Triclinic Li2V2Se5S from first principles

Li2V2Se5S was built from CuVO3 (Cm) by replacing Cu by Li, then replacing O by Se, then replacing 16.7% of the Se by S in an ordered pattern.

Method
Structure relaxed by HSE06 in our DFT code. Also run on that structure: mBJ (VASP). Relaxed separately: r2SCAN (our DFT code).

Computing times, on virtual CPUs of a shared AMD EPYC server
Method | k-points | One run
HSE06 (our DFT code) | 3×3×3 | 90 s on 2 CPUs
r2SCAN (our DFT code) | 5×5×4 | 2.8 min on 1 CPU
mBJ (VASP) | 5×5×4 | not given
One run is the wall time to compute the 10-atom cell from scratch, at fixed geometry with those k-points, plus any analysis of its bands, orbitals and charges, which differs between methods. Semilocal runs correct the energies, forces and stresses of HSE06 (our DFT code) for a coarse k-mesh, and a single run's time leaves them out.

The formation energy's elemental references include the S8 molecule. The HSE06 k-mesh is coarse, which can put its gap about 0.05 eV off.

Structure
data_Li2V2Se5S
_symmetry_space_group_name_H-M 'P1'
_symmetry_Int_Tables_number 1
_cell_length_a 6.688
_cell_length_b 6.712
_cell_length_c 6.971
_cell_angle_alpha 101.55
_cell_angle_beta 101.28
_cell_angle_gamma 117.28
loop_
_atom_site_label
_atom_site_fract_x
_atom_site_fract_y
_atom_site_fract_z
S1 0.1941 0.5803 0.613
Se1 0.69 0.0674 0.122
Se2 0.9033 0.8972 0.595
Se3 0.4076 0.4058 0.0975
Se4 0.0478 0.6886 0.1329
Se5 0.545 0.1891 0.6316
V1 0.169 0.8282 0.5012
V2 0.6682 0.3315 0.0002
Li1 0.0107 0.0108 0.9907
Li2 0.494 0.5119 0.4956

Properties
Method | Band gap (eV) | Formation energy (eV/atom) | Volume per atom (Å³)
HSE06 | 1.48 | −0.744 | 25.72
r2SCAN | 0.80 | −0.796 | 25.37
mBJ | 1.00 | n/a | n/a

In HSE06 the gap is indirect. PBEsol in our DFT code disagrees on the volume per atom, giving 23.56 Å³. TASK in the program GPAW has no result, as it didn't converge within the allowed steps. The machine-learned potential MACE-MPA-0 has no result, as it relaxes the crystal to another structure.

Stability
At 0 K, HSE06 finds no imaginary vibration at the zone centre. Its HSE06 energy of mixing from LiVSe3 and LiVS3 in the Cm structure is +4 meV/atom.